Relaxed structures: PbSnSSe

In PbSnSSe, one Sn atom in 7 was replaced by Ga or In. All runs used one cell of 28 atoms, in which the atoms and the lattice relaxed.

PbSnSSe (R3m), relaxed in PBE:
{"group": "R3m", "cell": {"a": 4.264, "c": 21.332}, "sites": [["Pb", "3a", 0, 0, 0.2412], ["S", "3a", 0, 0, 0.5032], ["Se", "3a", 0, 0, 0.0074], ["Sn", "3a", 0, 0, 0.7481]]}

Ga substituting for Sn in PbSnSSe (R3m), 1 in 7, relaxed in PBE:
{"group": "R3", "cell": {"a": 11.252, "c": 20.857}, "sites": [["Ga", "3a", 0, 0, 0.6763], ["Pb", "3a", 0, 0, 0.1825], ["Pb", "9b", 0.0454, 0.8075, 0.8497], ["Pb", "9b", 0.1396, 0.43, 0.1818], ["S", "3a", 0, 0, 0.9312], ["S", "9b", 0.0506, 0.8061, 0.5971], ["S", "9b", 0.1409, 0.4291, 0.9302], ["Se", "3a", 0, 0, 0.4247], ["Se", "9b", 0.0468, 0.8088, 0.0925], ["Se", "9b", 0.1425, 0.4261, 0.4253], ["Sn", "9b", 0.052, 0.8102, 0.3427], ["Sn", "9b", 0.1441, 0.4251, 0.6759]]}

In substituting for Sn in PbSnSSe (R3m), 1 in 7, relaxed in PBE:
{"group": "R3", "cell": {"a": 11.306, "c": 20.927}, "sites": [["In", "3a", 0, 0, 0.0371], ["Pb", "3a", 0, 0, 0.529], ["Pb", "9b", 0.0435, 0.2384, 0.1962], ["Pb", "9b", 0.1398, 0.7107, 0.5287], ["S", "3a", 0, 0, 0.7873], ["S", "9b", 0.0475, 0.2378, 0.4541], ["S", "9b", 0.1446, 0.7163, 0.7861], ["Se", "3a", 0, 0, 0.2917], ["Se", "9b", 0.0481, 0.2411, 0.957], ["Se", "9b", 0.1412, 0.7127, 0.2916], ["Sn", "9b", 0.0492, 0.2389, 0.7025], ["Sn", "9b", 0.1439, 0.716, 0.0354]]}
